Relaxed structures: TaPd6Al

One point defect at a time was put into TaPd6Al: Ta-on-Al antisite; Ta vacancy; O interstitial. The perfect cell has 32 atoms. Its lattice was held, and the atoms relaxed.

TaPd6Al (P4/mmm), relaxed in SOGGA11 (VASP):
{"group": "P4/mmm", "cell": {"a": 3.936, "c": 7.849}, "sites": [["Al", "1b", 0, 0, 0.5], ["Pd", "1c", 0.5, 0.5, 0], ["Pd", "1d", 0.5, 0.5, 0.5], ["Pd", "4i", 0, 0.5, 0.247], ["Ta", "1a", 0, 0, 0]]}

A neutral Ta-on-Al antisite in TaPd6Al (P4/mmm), 32-atom cell, relaxed in r2SCAN (our DFT code):
{"group": "I4/mmm", "cell": {"a": 7.812, "c": 15.571}, "sites": [["Al", "2b", 0, 0, 0.5], ["Al", "4c", 0, 0.5, 0], ["Pd", "8f", 0.25, 0.25, 0.25], ["Pd", "8h", 0.2483, 0.2483, 0], ["Pd", "16n", 0, 0.2484, 0.1259], ["Pd", "16n", 0, 0.2513, 0.3741], ["Ta", "2a", 0, 0, 0], ["Ta", "4d", 0, 0.5, 0.25], ["Ta", "4e", 0, 0, 0.2508]]}

A neutral Ta-on-Al antisite in TaPd6Al (P4/mmm), 32-atom cell, relaxed in PBEsol (our DFT code):
{"group": "I4/mmm", "cell": {"a": 7.767, "c": 15.491}, "sites": [["Al", "2b", 0, 0, 0.5], ["Al", "4c", 0, 0.5, 0], ["Pd", "8f", 0.25, 0.25, 0.25], ["Pd", "8h", 0.2485, 0.2485, 0], ["Pd", "16n", 0, 0.2485, 0.1258], ["Pd", "16n", 0, 0.2512, 0.3741], ["Ta", "2a", 0, 0, 0], ["Ta", "4d", 0, 0.5, 0.25], ["Ta", "4e", 0, 0, 0.2508]]}

A neutral Ta-on-Al antisite in TaPd6Al (P4/mmm), 32-atom cell, relaxed in SOGGA11 (VASP):
{"group": "I4/mmm", "cell": {"a": 7.872, "c": 15.699}, "sites": [["Al", "2b", 0, 0, 0.5], ["Al", "4c", 0, 0.5, 0], ["Pd", "8f", 0.25, 0.25, 0.25], ["Pd", "8h", 0.2478, 0.2478, 0], ["Pd", "16n", 0, 0.2478, 0.1262], ["Pd", "16n", 0, 0.2516, 0.3735], ["Ta", "2a", 0, 0, 0], ["Ta", "4d", 0, 0.5, 0.25], ["Ta", "4e", 0, 0, 0.2508]]}

A neutral Ta vacancy in TaPd6Al (P4/mmm), 32-atom cell, relaxed in r2SCAN (our DFT code):
{"group": "I4/mmm", "cell": {"a": 7.812, "c": 15.571}, "sites": [["Al", "4d", 0, 0.5, 0.25], ["Al", "4e", 0, 0, 0.2463], ["Pd", "8f", 0.25, 0.25, 0.25], ["Pd", "8h", 0.2492, 0.2492, 0], ["Pd", "16n", 0, 0.2487, 0.3756], ["Pd", "16n", 0, 0.2542, 0.1262], ["Ta", "2b", 0, 0, 0.5], ["Ta", "4c", 0, 0.5, 0]]}

A neutral Ta vacancy in TaPd6Al (P4/mmm), 32-atom cell, relaxed in PBEsol (our DFT code):
{"group": "I4/mmm", "cell": {"a": 7.767, "c": 15.491}, "sites": [["Al", "4d", 0, 0.5, 0.25], ["Al", "4e", 0, 0, 0.2465], ["Pd", "8f", 0.25, 0.25, 0.25], ["Pd", "8h", 0.2491, 0.2491, 0], ["Pd", "16n", 0, 0.249, 0.3755], ["Pd", "16n", 0, 0.2532, 0.1258], ["Ta", "2b", 0, 0, 0.5], ["Ta", "4c", 0, 0.5, 0]]}

A neutral Ta vacancy in TaPd6Al (P4/mmm), 32-atom cell, relaxed in SOGGA11 (VASP):
{"group": "I4/mmm", "cell": {"a": 7.872, "c": 15.699}, "sites": [["Al", "4d", 0, 0.5, 0.25], ["Al", "4e", 0, 0, 0.2458], ["Pd", "8f", 0.25, 0.25, 0.25], ["Pd", "8h", 0.2492, 0.2492, 0], ["Pd", "16n", 0, 0.2483, 0.3762], ["Pd", "16n", 0, 0.2558, 0.1267], ["Ta", "2b", 0, 0, 0.5], ["Ta", "4c", 0, 0.5, 0]]}

A neutral O interstitial in TaPd6Al (P4/mmm), 32-atom cell, relaxed in r2SCAN (our DFT code):
33
Lattice="0 7.8122 0 -7.8122 0 0 3.9061 3.9061 7.7855" pbc="T T T"
Ta -7.788 3.906 0.006
O -5.8 3.906 0.041
Ta -3.812 3.906 0.006
Pd -1.894 3.906 1.85
Pd -3.859 1.963 1.929
Pd 0.071 1.963 1.929
Pd -3.859 5.849 1.929
Pd 0.071 5.849 1.929
Pd -5.8 7.812 2.001
Pd -1.894 7.812 1.97
Pd -5.8 3.906 2.351
Pd -1.894 2.067 3.822
Pd -1.894 5.745 3.822
Al -3.83 3.906 3.929
Al 0.043 3.906 3.929
Al -3.848 7.812 3.858
Al 0.06 7.812 3.858
Pd -5.8 6.006 3.961
Pd -5.8 9.618 3.961
Pd -1.894 7.812 5.485
Pd -1.894 3.906 5.759
Pd 2.012 3.906 5.795
Pd -3.839 5.87 5.851
Pd 0.051 5.87 5.851
Pd 2.012 7.812 5.948
Pd -3.839 9.754 5.851
Pd 0.051 9.754 5.851
Ta -3.832 3.906 7.78
Ta 0.045 3.906 7.78
Pd -1.894 5.64 7.772
Pd 2.012 5.822 7.784
Pd 2.012 9.803 7.784
Pd -1.894 9.984 7.772
